Relaxed structures from a DFT study of W on Zr's site in Pb2ZrTiO6 (R3m)

They can include metastable forms and reference structures, such as a clean host or a free molecule. Learned potentials proposed many of the starting structures, and made any amorphous part.

A periodic cell (O36Pb12Ti6WZr5, charge +2), relaxed in r2SCAN:
60
Lattice="5.7339 -6.621 -4.7477 -2.867 8.2762 -4.7477 5.7339 6.621 4.7477" pbc="T T T"
O 4.367 2.505 -7.749
Ti 2.804 1.614 -6.209
O 5.742 -1.67 -5.308
O 4.309 0.838 -5.331
O 2.884 3.302 -5.324
O 1.428 5.822 -5.301
O 4.313 5.779 -5.327
O 7.15 5.788 -5.309
Pb 2.886 -1.65 -4.777
Pb 0.014 3.34 -4.755
Pb 5.721 3.302 -4.811
Zr 5.75 0.008 -3.876
Zr 2.873 4.972 -3.888
Zr 8.596 4.966 -3.881
O 1.363 9.132 -2.99
O 4.215 -0.855 -2.85
O 7.253 -0.947 -2.878
O 1.357 4.086 -2.853
O 2.854 6.757 -2.885
O 8.621 6.751 -2.881
O 4.159 9.092 -2.859
O 7.297 9.063 -2.864
O 5.727 1.756 -2.849
O 4.376 4.103 -2.84
O 7.081 4.099 -2.819
Pb 2.888 1.677 -2.478
Pb 5.699 -3.263 -2.442
Pb 8.605 1.79 -2.432
Pb 5.741 6.502 -2.441
Pb -0.009 6.557 -2.441
Ti 2.871 -1.628 -1.486
Ti 8.599 -1.588 -1.477
Ti 0.014 3.288 -1.481
Ti 5.727 3.297 -1.484
Ti 2.931 8.238 -1.47
O 5.707 4.955 -0.55
O 1.436 7.445 -0.585
O 2.833 9.923 -0.564
O 8.583 -0.01 -0.527
O 2.861 0.086 -0.525
O 1.492 2.448 -0.514
O 4.238 2.434 -0.514
O 7.15 2.482 -0.537
O 10.045 2.479 -0.535
O 4.284 7.432 -0.528
O 7.176 7.427 -0.525
O 4.316 12.429 -0.533
Pb 5.785 -0.008 -0.086
Pb 2.848 4.995 -0.09
W 2.869 1.643 0.826
Zr 8.606 1.662 0.921
Zr 5.721 6.594 0.919
O 2.86 3.224 1.749
O 8.609 3.418 1.921
O 4.201 5.665 1.888
O 7.238 5.73 1.919
O 5.733 8.361 1.91
O 4.364 10.679 1.908
Pb 5.793 3.336 2.312
Pb 5.701 6.594 4.672

A periodic cell (O36Pb12Ti6WZr5), relaxed in r2SCAN:
60
Lattice="5.7339 -6.621 -4.7477 -2.867 8.2762 -4.7477 5.7339 6.621 4.7477" pbc="T T T"
O 3.007 0.142 -7.618
O 1.654 2.513 -7.619
O 4.478 2.528 -7.628
Ti 2.796 1.596 -6.26
O 5.705 -1.637 -5.259
O 4.329 0.87 -5.32
O 3.003 3.304 -5.327
O 1.516 5.816 -5.315
O 7.294 5.877 -5.282
O 4.396 5.789 -5.225
Pb 5.527 3.228 -4.891
Pb 2.971 -1.694 -4.759
Zr 5.802 -0.012 -3.899
Zr 2.78 4.916 -3.897
Zr 8.516 4.928 -3.859
O 4.206 -0.79 -2.863
O 2.93 6.699 -2.859
O 1.573 9.189 -2.872
O 7.282 -0.833 -2.807
O 5.571 1.758 -2.828
O 1.364 4.048 -2.792
O 4.365 4.12 -2.846
O 7.086 4.061 -2.757
O 4.29 8.996 -2.839
Pb 5.577 -3.387 -2.501
Pb 3.041 1.581 -2.469
Pb -0.196 6.475 -2.516
Pb 5.417 6.573 -2.515
Pb 8.743 1.567 -2.443
Ti 8.566 -1.746 -1.562
Ti 2.844 -1.625 -1.47
Ti 0.084 3.263 -1.459
Ti 5.79 3.308 -1.516
Ti 2.774 8.312 -1.549
O 8.761 0.007 -0.552
O 4.306 7.439 -0.552
O 2.974 0.038 -0.478
O 7.108 2.441 -0.493
O 4.21 2.471 -0.467
O 10.022 2.53 -0.543
O 5.635 4.928 -0.528
O 1.445 7.535 -0.507
O 7.221 7.456 -0.517
O 3.007 9.965 -0.51
O 4.384 12.439 -0.475
O 1.447 2.489 -0.416
Pb 5.672 -0.051 -0.083
Pb 2.962 4.929 -0.09
Pb 5.514 9.909 -0.064
W 2.866 1.642 0.824
Zr 5.767 6.613 0.841
Zr 8.593 1.629 0.858
O 2.991 3.349 1.895
O 8.729 3.399 1.904
O 4.256 5.728 1.873
O 7.246 5.726 1.919
O 5.624 8.348 1.921
O 4.413 10.808 1.897
Pb 5.646 3.323 2.29
Pb 5.567 6.49 4.565

A periodic cell (O36Pb12Ti6WZr5, atomic moments summing to 1.8 μB), relaxed in r2SCAN:
60
Lattice="5.7339 -6.621 -4.7477 -2.867 8.2762 -4.7477 5.7339 6.621 4.7477" pbc="T T T"
O 4.229 2.466 -7.606
Ti 2.951 1.704 -6.299
O 5.764 -1.699 -5.278
O 4.31 0.816 -5.294
O 2.779 3.302 -5.259
O 1.393 5.812 -5.256
O 4.272 5.77 -5.305
O 7.104 5.775 -5.293
Pb 0.183 3.296 -4.82
Pb 5.857 3.371 -4.824
Zr 5.705 0.029 -3.888
Zr 8.692 4.948 -3.908
Zr 2.925 4.968 -3.865
O 7.196 -0.992 -2.88
O 0.162 1.73 -2.861
O 7.096 4.134 -2.88
O 8.54 6.703 -2.877
O 2.799 6.752 -2.864
O 1.317 9.005 -2.922
O 4.112 9.143 -2.874
O 4.217 -0.875 -2.828
O 5.81 1.741 -2.827
O 1.366 4.103 -2.845
O 4.374 4.069 -2.806
O 7.209 9.018 -2.846
Pb 5.853 -3.219 -2.479
Pb 2.677 1.595 -2.527
Pb 6.013 6.551 -2.48
Pb 0.154 6.712 -2.475
Pb 8.535 1.797 -2.425
Ti 2.902 -1.641 -1.497
Ti 8.614 -1.625 -1.498
Ti 0.007 3.322 -1.494
Ti 5.649 3.277 -1.482
Ti 2.936 8.248 -1.504
O 10.044 2.411 -0.551
O 7.195 2.498 -0.564
O 1.46 7.388 -0.554
O 2.727 9.925 -0.591
O 4.254 12.415 -0.576
O 2.772 0.048 -0.505
O 8.5 -0.03 -0.531
O 1.45 2.438 -0.497
O 5.781 4.967 -0.533
O 7.195 7.418 -0.543
O 4.285 7.502 -0.515
O 4.325 2.46 -0.418
Pb 0.036 0.026 -0.07
Pb 5.782 0.036 -0.068
Pb 2.793 4.966 -0.052
Pb 8.532 5.006 -0.059
W 2.864 1.655 0.793
Zr 5.693 6.598 0.85
Zr 8.619 1.677 0.88
O 2.78 3.274 1.832
O 8.527 3.421 1.905
O 4.181 5.723 1.897
O 7.254 5.796 1.894
O 4.361 10.606 1.906
Pb 5.809 3.293 2.276

A periodic cell (O36Pb12Ti6WZr5, charge +1, atomic moments summing to 0.9 μB), relaxed in r2SCAN:
60
Lattice="5.7339 -6.621 -4.7477 -2.867 8.2762 -4.7477 5.7339 6.621 4.7477" pbc="T T T"
O 4.431 2.497 -7.676
Ti 2.775 1.595 -6.227
O 5.67 -1.65 -5.287
O 4.295 0.837 -5.322
O 2.947 3.3 -5.319
O 1.514 5.834 -5.326
O 4.386 5.752 -5.276
O 7.225 5.817 -5.307
Pb 5.606 3.314 -4.856
Pb 2.971 -1.637 -4.782
Zr 5.819 -0.005 -3.897
Zr 2.797 4.929 -3.898
Zr 8.536 4.981 -3.879
O 4.207 -0.761 -2.87
O 5.614 1.765 -2.865
O 4.381 4.148 -2.856
O 2.942 6.72 -2.879
O 8.688 6.761 -2.872
O 7.352 9.112 -2.875
O 1.515 9.165 -2.949
O 3.007 -3.195 -2.834
O 7.275 -0.921 -2.831
O 1.303 4.103 -2.829
O 7.086 4.055 -2.805
O 4.243 9.052 -2.823
Pb 5.631 -3.338 -2.475
Pb 3.07 1.542 -2.516
Pb 8.714 1.841 -2.453
Pb 5.481 6.516 -2.499
Pb -0.11 6.553 -2.456
Ti 2.823 -1.66 -1.481
Ti 8.569 -1.613 -1.493
Ti 0.078 3.265 -1.469
Ti 5.762 3.299 -1.497
Ti 2.864 8.283 -1.494
O 1.416 7.486 -0.589
O 2.954 0.042 -0.497
O 8.695 -0.037 -0.496
O 4.249 2.444 -0.524
O 7.152 2.471 -0.522
O 10.053 2.466 -0.543
O 5.641 4.942 -0.54
O 4.271 7.447 -0.532
O 7.188 7.442 -0.501
O 2.911 9.928 -0.53
O 4.4 12.402 -0.456
O 1.47 2.496 -0.433
Pb 5.669 -0.03 -0.067
Pb 11.302 -0.05 -0.13
Pb 2.943 4.893 -0.063
Pb 5.604 9.935 -0.034
W 2.839 1.613 0.807
Zr 8.58 1.663 0.902
Zr 5.754 6.594 0.893
O 3.023 3.288 1.799
O 4.247 5.681 1.897
O 7.257 5.727 1.933
O 5.668 8.347 1.925
O 4.321 10.663 1.902
Pb 5.537 3.27 2.244

A periodic cell (O36Pb12Ti6WZr5, atomic moments summing to 1.8 μB), relaxed in r2SCAN:
60
Lattice="5.7339 -6.621 -4.7477 -2.867 8.2762 -4.7477 5.7339 6.621 4.7477" pbc="T T T"
O 4.307 2.499 -7.604
Ti 2.907 1.642 -6.281
O 5.809 -1.637 -5.298
O 4.313 0.84 -5.309
O 2.821 3.295 -5.282
O 1.423 5.733 -5.277
O 7.213 5.807 -5.295
O 4.338 5.821 -5.235
Pb 5.839 3.234 -4.842
Pb 0.118 3.344 -4.786
Zr 5.731 -0.041 -3.879
Zr 8.677 4.904 -3.887
Zr 2.935 4.986 -3.91
O 1.437 9.179 -2.962
O 7.332 -0.796 -2.857
O 5.792 1.75 -2.857
O 1.44 4.001 -2.851
O 7.055 4.169 -2.851
O 8.521 6.707 -2.891
O 7.311 9.108 -2.873
O 4.259 -0.908 -2.815
O 4.341 4.014 -2.819
O 2.735 6.733 -2.843
O 4.166 9.049 -2.836
Pb 5.543 -3.413 -2.497
Pb 8.576 1.462 -2.456
Pb 2.811 1.831 -2.513
Pb 5.965 6.422 -2.495
Pb 0.089 6.606 -2.446
Ti 8.586 -1.783 -1.582
Ti 2.848 -1.608 -1.472
Ti 5.719 3.247 -1.493
Ti -0.001 3.273 -1.486
Ti 2.942 8.22 -1.469
O 8.73 -0.006 -0.556
O 5.755 4.954 -0.561
O 7.187 7.442 -0.571
O 1.392 7.513 -0.575
O 7.16 2.449 -0.537
O 1.518 2.491 -0.482
O 4.265 2.473 -0.493
O 10.083 2.506 -0.499
O 4.237 7.423 -0.473
O 2.8 9.912 -0.547
O 4.305 12.369 -0.549
O 2.871 -0.027 -0.421
Pb 2.905 4.915 -0.07
Pb 5.631 -0.017 -0.036
Pb 8.622 4.879 -0.01
W 2.798 1.614 0.812
Zr 8.567 1.584 0.869
Zr 5.782 6.596 0.86
O 2.863 3.332 1.899
O 8.671 3.363 1.88
O 4.271 5.707 1.881
O 7.289 5.719 1.901
O 5.801 8.332 1.926
O 4.454 10.715 1.916
Pb 5.691 3.227 2.305
Pb 5.569 6.478 4.583

A periodic cell (O78Pb26Ti13WZr12, charge +2), relaxed in r2SCAN:
130
Lattice="11.4679 -3.3105 4.7477 8.6009 1.6552 -9.4954 2.867 8.2762 9.4954" pbc="T T T"
O 9.969 2.402 -7.65
Ti 8.604 1.661 -6.279
O 7.159 0.835 -5.356
O 8.601 3.309 -5.35
O 10.029 0.813 -5.348
O 12.907 0.827 -5.339
Pb 11.449 3.32 -4.799
Zr 11.464 -0.008 -3.889
Zr 17.205 0.023 -3.923
Zr 8.596 4.965 -3.898
O 12.988 -0.89 -2.903
O 15.693 -0.872 -2.905
O 18.721 -0.881 -2.919
O 5.74 1.745 -2.881
O 11.444 1.745 -2.887
O 17.201 1.757 -2.899
O 7.085 4.073 -2.887
O 10.104 4.069 -2.89
O 12.81 4.073 -2.894
Pb 8.61 1.657 -2.504
Pb 14.359 1.669 -2.46
Pb 11.483 6.613 -2.466
Ti 14.342 -1.656 -1.529
Ti 5.747 3.299 -1.518
Ti 11.466 3.294 -1.527
Ti 17.202 3.312 -1.535
O 2.898 -0.002 -0.597
O 14.308 0.001 -0.593
O 8.598 0.072 -0.564
O 7.236 2.443 -0.565
O 9.966 2.438 -0.567
O 4.323 2.461 -0.595
O 12.882 2.473 -0.591
O 15.757 2.481 -0.594
O 18.628 2.476 -0.597
O 11.456 4.944 -0.604
O 17.202 4.974 -0.596
O 10.024 7.418 -0.599
O 12.898 7.438 -0.595
Pb 5.684 -0.049 -0.136
Pb 11.546 -0.037 -0.138
Pb 17.21 0.008 -0.06
Pb 8.597 5.027 -0.137
Pb 14.346 4.959 -0.061
W 8.605 1.645 0.781
Zr 11.454 6.598 0.85
Zr 2.887 1.642 0.868
Zr 14.341 1.645 0.864
O 7.237 0.86 1.708
O 9.971 0.862 1.71
O 8.602 3.225 1.707
O 11.424 -1.512 1.82
O 4.454 0.793 1.826
O 12.756 0.801 1.822
O 20.068 3.408 1.85
O 7.264 5.663 1.823
O 9.932 5.665 1.818
O 11.457 8.354 1.847
O 15.848 0.758 1.874
O 2.88 3.399 1.854
O 14.334 3.406 1.852
O 12.979 5.739 1.856
O 18.718 5.745 1.857
O 15.677 5.757 1.859
Pb 8.602 -1.719 2.264
Pb 14.4 -1.692 2.281
Pb 5.688 3.343 2.275
Pb 11.527 3.331 2.272
Pb 17.199 3.309 2.289
Pb 14.265 8.232 2.276
Pb 8.609 8.368 2.269
Ti 5.684 -0.034 3.23
Ti 11.526 -0.032 3.233
Ti 8.601 5.021 3.23
Ti 14.345 4.961 3.23
Ti 20.07 4.961 3.217
O 7.18 -0.806 4.11
O 10.03 -0.808 4.108
O 5.76 1.648 4.114
O 11.446 1.649 4.117
O 4.298 4.138 4.149
O 7.182 4.113 4.117
O 10.019 4.112 4.113
O 12.901 4.131 4.148
O 20.068 6.616 4.15
O 12.908 -0.829 4.157
O 17.215 1.634 4.154
O 15.779 4.127 4.158
O 18.648 4.104 4.153
O 8.607 6.612 4.151
O 14.324 6.618 4.155
Pb 8.597 1.666 4.663
Pb 14.335 1.667 4.7
Pb 5.716 6.622 4.698
Pb 11.482 6.626 4.697
Pb 17.211 6.602 4.7
Zr 5.736 3.298 5.584
Zr 11.455 3.309 5.586
Zr 17.215 3.301 5.61
Zr 8.61 8.282 5.598
O 7.246 2.432 6.598
O 9.947 2.437 6.599
O 12.979 2.423 6.588
O 15.687 2.427 6.6
O 5.737 5.063 6.585
O 11.46 5.07 6.603
O 17.229 5.053 6.607
O 4.383 7.413 6.603
O 7.078 7.416 6.594
O 10.129 7.417 6.605
O 12.813 7.408 6.61
Pb 11.457 0.013 7.03
Pb 8.599 4.942 7.033
Pb 14.329 4.954 7.036
Ti 14.324 1.657 7.972
Ti 5.729 6.612 7.966
Ti 11.463 6.625 7.968
O 12.897 0.824 8.902
O 14.327 3.319 8.9
O 7.181 5.814 8.898
O 10.036 5.811 8.899
O 12.892 5.808 8.896
O 15.756 5.814 8.899
O 18.644 5.807 8.902
Pb 11.467 3.299 9.428
Zr 8.599 4.968 10.355
Zr 14.33 4.975 10.351
O 8.656 6.759 11.317
O 12.81 4.099 11.351
Pb 14.335 4.943 14.19

A periodic cell (O78Pb26Ti13WZr12, atomic moments summing to 1.8 μB), relaxed in r2SCAN:
130
Lattice="11.4679 -3.3105 4.7477 8.6009 1.6552 -9.4954 2.867 8.2762 9.4954" pbc="T T T"
O 9.969 2.449 -7.647
Ti 8.646 1.667 -6.277
O 7.2 0.84 -5.341
O 10.062 0.847 -5.327
O 12.939 0.847 -5.342
O 15.805 0.834 -5.34
O 8.616 3.323 -5.341
Pb 11.543 3.317 -4.789
Zr 11.514 0.025 -3.898
Zr 17.231 0.033 -3.901
Zr 8.646 4.972 -3.893
O 13.02 -0.881 -2.9
O 15.72 -0.873 -2.891
O 18.736 -0.876 -2.896
O 5.844 1.747 -2.879
O 11.514 1.755 -2.861
O 17.257 1.776 -2.894
O 7.13 4.085 -2.881
O 10.138 4.07 -2.869
O 12.855 4.1 -2.893
Pb 8.537 1.638 -2.515
Pb 14.336 1.724 -2.452
Pb 11.508 6.608 -2.445
Ti 14.369 -1.632 -1.526
Ti 5.773 3.323 -1.518
Ti 11.457 3.299 -1.502
Ti 17.234 3.314 -1.529
O 2.876 0.019 -0.594
O 14.337 0.009 -0.588
O 4.329 2.457 -0.597
O 12.957 2.493 -0.584
O 15.812 2.473 -0.584
O 18.668 2.493 -0.588
O 11.497 4.997 -0.597
O 17.224 4.978 -0.599
O 10.062 7.455 -0.593
O 12.919 7.469 -0.588
O 8.579 0.055 -0.529
O 7.216 2.436 -0.526
O 10.078 2.495 -0.471
Pb 5.789 0.026 -0.07
Pb 11.527 0.036 -0.086
Pb 17.249 0.017 -0.056
Pb 8.647 4.998 -0.081
Pb 14.356 4.966 -0.055
W 8.643 1.678 0.763
Zr 2.905 1.675 0.855
Zr 14.376 1.664 0.858
Zr 11.503 6.628 0.858
O 11.464 -1.509 1.827
O 10.004 0.789 1.794
O 12.799 0.821 1.834
O 8.568 3.298 1.798
O 2.888 3.43 1.848
O 20.113 3.413 1.849
O 7.283 5.698 1.831
O 9.969 5.714 1.829
O 15.873 0.735 1.868
O 4.406 0.783 1.853
O 7.153 0.82 1.852
O 14.377 3.412 1.859
O 13.001 5.725 1.855
O 18.73 5.72 1.856
O 15.7 5.769 1.852
O 11.466 8.384 1.859
Pb 14.377 -1.656 2.3
Pb 8.653 -1.572 2.271
Pb 5.834 3.317 2.269
Pb 11.531 3.339 2.265
Pb 17.263 3.346 2.296
Pb 14.447 8.32 2.299
Pb 8.657 8.358 2.277
Ti 5.816 0.048 3.175
Ti 11.506 0.011 3.212
Ti 8.632 4.999 3.212
Ti 14.378 4.984 3.225
Ti 20.104 4.992 3.228
O 10.058 -0.824 4.143
O 12.915 -0.801 4.143
O 11.449 1.671 4.123
O 10.047 4.125 4.116
O 12.929 4.146 4.146
O 7.194 4.152 4.148
O 17.242 1.647 4.161
O 5.754 1.684 4.158
O 15.811 4.145 4.152
O 18.675 4.121 4.151
O 4.327 4.172 4.16
O 8.637 6.622 4.151
O 14.356 6.632 4.159
O 20.09 6.622 4.167
Pb 8.647 1.69 4.661
Pb 14.369 1.684 4.705
Pb 5.74 6.629 4.702
Pb 11.527 6.654 4.699
Pb 17.246 6.673 4.691
Zr 5.77 3.329 5.598
Zr 11.491 3.334 5.591
Zr 17.24 3.33 5.607
Zr 8.619 8.28 5.591
O 7.274 2.44 6.609
O 13.002 2.444 6.584
O 9.973 2.464 6.598
O 15.703 2.462 6.594
O 5.752 5.093 6.597
O 11.476 5.093 6.593
O 17.254 5.067 6.612
O 4.411 7.433 6.597
O 7.109 7.427 6.608
O 12.848 7.44 6.611
O 10.178 7.47 6.605
Pb 11.499 0.012 7.041
Pb 14.376 4.99 7.042
Pb 8.637 4.957 7.052
Ti 14.372 1.667 7.972
Ti 5.759 6.633 7.981
Ti 11.501 6.658 7.973
O 12.934 0.834 8.901
O 14.35 3.34 8.892
O 7.183 5.802 8.902
O 10.04 5.812 8.896
O 12.924 5.832 8.899
O 15.788 5.812 8.894
O 18.679 5.828 8.915
Pb 11.505 3.311 9.445
Zr 8.639 4.977 10.344
Zr 14.356 4.988 10.35
O 12.834 4.113 11.344
O 8.616 6.733 11.344
Pb 14.356 4.97 14.194

A periodic cell (O78Pb26Ti13WZr12, charge +1, atomic moments summing to 0.9 μB), relaxed in r2SCAN:
130
Lattice="11.4679 -3.3105 4.7477 8.6009 1.6552 -9.4954 2.867 8.2762 9.4954" pbc="T T T"
O 9.942 2.407 -7.642
Ti 8.577 1.656 -6.269
O 7.133 0.831 -5.357
O 15.753 0.846 -5.383
O 9.994 0.806 -5.341
O 12.873 0.842 -5.318
O 8.589 3.305 -5.338
Pb 11.39 3.322 -4.796
Zr 11.449 -0.023 -3.884
Zr 17.173 0.019 -3.918
Zr 8.55 4.971 -3.885
O 12.957 -0.896 -2.88
O 15.666 -0.877 -2.909
O 18.703 -0.873 -2.918
O 5.705 1.749 -2.874
O 11.36 1.747 -2.891
O 17.142 1.753 -2.891
O 7.059 4.078 -2.872
O 10.082 4.094 -2.895
O 12.785 4.052 -2.889
Pb 8.651 1.62 -2.506
Pb 14.383 1.654 -2.455
Pb 11.391 6.619 -2.461
Ti 14.307 -1.657 -1.517
Ti 5.742 3.285 -1.509
Ti 11.453 3.295 -1.531
Ti 17.176 3.329 -1.53
O 2.909 0.004 -0.594
O 14.343 -0.001 -0.59
O 12.833 2.449 -0.582
O 4.276 2.487 -0.597
O 9.935 2.46 -0.58
O 15.715 2.498 -0.6
O 18.594 2.475 -0.591
O 11.434 4.948 -0.599
O 17.158 4.983 -0.591
O 10.021 7.448 -0.598
O 12.887 7.446 -0.584
O 8.645 0.03 -0.531
O 7.186 2.516 -0.511
Pb 5.583 -0.084 -0.142
Pb 11.418 0.001 -0.075
Pb 17.144 0.008 -0.05
Pb 8.559 4.91 -0.077
Pb 14.33 4.963 -0.038
W 8.549 1.631 0.774
Zr 2.85 1.641 0.872
Zr 14.298 1.654 0.866
Zr 11.412 6.584 0.853
Zr 17.179 6.623 0.872
O 7.23 0.859 1.733
O 10.063 0.924 1.747
O 11.394 -1.525 1.845
O 4.449 0.821 1.825
O 8.674 3.291 1.761
O 7.23 5.67 1.847
O 9.913 5.694 1.847
O 11.45 8.354 1.845
O 12.774 0.773 1.855
O 15.828 0.791 1.859
O 2.853 3.397 1.856
O 14.342 3.422 1.852
O 20.059 3.418 1.855
O 12.98 5.79 1.86
O 15.66 5.78 1.862
O 18.715 5.771 1.859
Pb 8.574 -1.706 2.274
Pb 14.363 -1.653 2.287
Pb 11.31 3.231 2.268
Pb 5.654 3.308 2.285
Pb 17.12 3.272 2.305
Pb 14.166 8.156 2.269
Pb 8.563 8.332 2.285
Ti 5.634 -0.047 3.246
Ti 11.479 -0.022 3.235
Ti 14.284 4.935 3.242
Ti 8.564 4.99 3.231
Ti 20.031 4.953 3.23
O 9.99 -0.79 4.12
O 5.754 1.648 4.118
O 7.16 4.096 4.135
O 20.059 6.624 4.15
O 12.867 -0.84 4.167
O 11.445 1.651 4.153
O 17.177 1.672 4.15
O 4.275 4.119 4.152
O 10.008 4.12 4.154
O 12.887 4.138 4.18
O 15.751 4.148 4.166
O 18.608 4.157 4.168
O 8.577 6.599 4.157
O 14.284 6.622 4.164
Pb 8.544 1.662 4.654
Pb 14.307 1.656 4.7
Pb 5.699 6.638 4.698
Pb 11.452 6.589 4.701
Pb 17.183 6.555 4.705
Pb 22.888 6.595 4.701
Zr 5.696 3.297 5.595
Zr 11.431 3.305 5.6
Zr 17.185 3.281 5.611
Zr 8.589 8.282 5.6
O 7.224 2.437 6.595
O 9.92 2.424 6.614
O 12.957 2.421 6.609
O 15.654 2.428 6.607
O 5.731 5.057 6.601
O 11.465 5.068 6.609
O 17.211 5.05 6.604
O 4.371 7.41 6.616
O 7.063 7.405 6.584
O 10.102 7.419 6.621
O 12.774 7.432 6.615
Pb 11.427 0.012 7.041
Pb 14.296 4.945 7.048
Pb 8.549 4.968 7.037
Ti 14.296 1.655 7.979
Ti 5.683 6.613 7.962
Ti 11.437 6.63 7.981
O 12.87 0.818 8.904
O 14.318 3.302 8.918
O 7.179 5.842 8.897
O 10.022 5.804 8.908
O 12.903 5.787 8.896
O 15.769 5.775 8.915
O 18.631 5.799 8.894
Pb 11.455 3.325 9.445
Zr 14.309 4.982 10.355
O 12.801 4.092 11.348
O 8.632 6.777 11.315

A periodic cell (O36Pb12Ti6WZr5, charge +2), relaxed in r2SCAN:
60
Lattice="5.7339 -6.621 -4.7477 -2.867 8.2762 -4.7477 5.7339 6.621 4.7477" pbc="T T T"
O 4.261 2.369 -7.629
Ti 2.933 1.68 -6.301
O 4.274 5.722 -5.308
O 5.616 -1.735 -5.233
O 4.159 0.745 -5.17
O 2.753 3.217 -5.226
Pb 0.232 3.518 -5.161
O 1.339 5.695 -5.205
O 7.033 5.692 -5.216
Pb 3.108 -1.496 -5.067
Pb 5.974 3.459 -5.102
Zr 8.69 4.988 -3.961
Zr 5.826 0.042 -3.926
Zr 2.954 5.012 -3.929
O 1.247 9.027 -2.933
O 4.225 -0.99 -2.815
O 7.163 -1.033 -2.821
O 1.342 3.998 -2.795
O 7.057 4.02 -2.82
O 7.148 8.942 -2.79
O 4.139 8.991 -2.836
Pb 3.086 1.819 -2.729
O 4.236 3.955 -2.73
O 2.696 6.638 -2.733
O 8.477 6.578 -2.716
Pb 5.807 -3.077 -2.602
O 5.554 1.611 -2.645
Pb 8.891 1.767 -2.603
Pb 0.224 6.743 -2.637
Pb 6.035 6.748 -2.622
Ti 0.045 3.361 -1.605
Ti 5.837 3.357 -1.618
Ti 2.907 -1.571 -1.531
Ti 8.635 -1.587 -1.528
Ti 2.968 8.256 -1.512
O 1.335 7.487 -0.562
O 8.494 -0.068 -0.507
O 9.998 2.425 -0.491
O 5.567 4.873 -0.48
O 7.131 7.401 -0.523
O 2.702 9.876 -0.536
O 4.288 12.381 -0.5
O 2.767 -0.03 -0.437
O 1.363 2.32 -0.354
O 4.084 2.381 -0.376
O 6.982 2.4 -0.412
O 4.162 7.389 -0.41
Pb 0.108 0.207 -0.321
Pb 5.885 0.19 -0.269
Pb 3.104 5.067 -0.292
W 2.847 1.684 0.806
Zr 8.635 1.698 0.828
Zr 5.826 6.619 0.828
O 2.757 3.117 1.919
O 4.181 5.621 1.903
O 7.18 5.632 1.978
O 4.291 10.579 1.981
O 8.497 3.253 2.087
Pb 5.98 3.436 2.14
O 5.606 8.19 2.107

A periodic cell (O78Pb26Ti13WZr12, charge +2), relaxed in r2SCAN:
130
Lattice="11.4679 -3.3105 4.7477 8.6009 1.6552 -9.4954 2.867 8.2762 9.4954" pbc="T T T"
O 9.946 2.357 -7.605
Ti 8.671 1.699 -6.262
O 15.696 0.832 -5.271
O 7.112 0.874 -5.299
O 12.877 0.855 -5.285
O 8.529 3.291 -5.277
O 9.946 0.776 -5.242
Pb 11.723 3.54 -5.13
Zr 11.497 0.093 -3.893
Zr 17.266 0.057 -3.908
Zr 8.676 5.01 -3.886
O 15.659 -0.878 -2.863
O 12.815 4.059 -2.87
O 12.903 -0.922 -2.849
O 18.653 -0.928 -2.844
O 5.618 1.688 -2.768
O 17.088 1.708 -2.773
O 7.085 4.008 -2.849
O 11.305 1.667 -2.67
O 9.999 3.988 -2.746
Pb 8.792 1.832 -2.569
Pb 11.677 6.824 -2.555
Pb 14.607 1.801 -2.549
Ti 11.591 3.403 -1.63
Ti 14.406 -1.613 -1.513
Ti 5.796 3.364 -1.52
Ti 17.273 3.355 -1.507
O 12.806 7.52 -0.564
O 2.793 -0.011 -0.544
O 8.512 0.008 -0.465
O 14.231 -0.005 -0.529
O 12.764 2.449 -0.48
O 18.531 2.424 -0.458
O 4.289 2.474 -0.527
O 15.703 2.524 -0.537
O 11.393 4.936 -0.544
O 17.163 4.955 -0.53
O 9.918 7.399 -0.481
O 7.112 2.374 -0.45
O 9.819 2.411 -0.414
Pb 11.692 0.187 -0.273
Pb 5.874 0.137 -0.18
Pb 17.424 0.106 -0.169
Pb 8.761 5.154 -0.219
Pb 14.497 4.985 -0.076
Zr 2.921 1.687 0.827
W 8.607 1.703 0.836
Zr 14.391 1.672 0.863
Zr 11.527 6.599 0.857
O 7.123 0.793 1.788
O 9.864 0.831 1.824
O 4.308 0.728 1.933
O 12.724 0.804 1.873
O 8.488 3.192 1.857
O 14.232 3.37 1.931
O 7.217 5.629 1.875
O 9.934 5.652 1.866
O 12.975 5.718 1.906
O 15.713 5.682 1.912
O 18.684 5.7 1.885
O 11.336 8.325 1.915
O 11.286 -1.532 1.956
O 15.78 0.722 1.962
O 2.751 3.288 2.032
O 19.966 3.357 1.969
Pb 8.754 -1.565 2.24
Pb 14.619 -1.569 2.192
Pb 11.685 3.366 2.199
Pb 5.832 3.53 2.191
Pb 17.401 3.476 2.209
Pb 8.859 8.45 2.184
Pb 14.536 8.409 2.213
Ti 5.771 0.033 3.23
Ti 11.562 -0.001 3.243
Ti 14.388 5.021 3.242
Ti 20.119 5.026 3.232
Ti 8.649 5.069 3.246
O 9.949 -0.73 4.175
O 5.637 1.646 4.194
O 17.182 1.613 4.224
O 11.357 1.656 4.167
O 4.216 4.075 4.224
O 7.131 4.149 4.155
O 9.926 4.068 4.219
O 12.867 4.146 4.187
O 18.587 4.172 4.199
O 8.603 6.6 4.221
O 14.313 6.594 4.239
O 20.037 6.633 4.195
O 12.819 -0.808 4.272
O 15.677 4.043 4.26
Pb 8.794 1.744 4.6
Pb 14.512 1.828 4.568
Pb 11.6 6.685 4.677
Pb 17.281 6.734 4.676
Pb 5.768 6.761 4.696
Zr 11.515 3.341 5.579
Zr 5.837 3.373 5.579
Zr 17.272 3.368 5.612
Zr 8.655 8.318 5.597
O 15.713 2.33 6.629
O 9.957 2.384 6.649
O 12.955 2.357 6.624
O 4.315 7.381 6.615
O 7.061 7.386 6.646
O 7.196 2.387 6.659
O 5.606 5.049 6.662
O 11.345 5.031 6.659
O 17.1 5.043 6.69
O 12.815 7.348 6.656
O 10.07 7.367 6.67
Pb 11.708 0.138 6.957
Pb 8.838 5.072 6.97
Pb 14.506 5.191 6.959
Ti 14.373 1.753 7.96
Ti 5.796 6.655 7.993
Ti 11.505 6.701 8.001
O 9.985 5.809 8.937
O 15.706 5.846 8.941
O 12.861 0.86 8.968
O 14.317 3.302 8.963
O 12.788 5.738 8.984
O 7.055 5.754 9.023
O 18.531 5.776 9.025
Pb 11.574 3.427 9.399
Pb 3.015 8.245 9.411
Zr 14.354 5.079 10.348
Zr 8.641 5.025 10.355
O 12.815 4.054 11.387
O 8.512 6.708 11.44
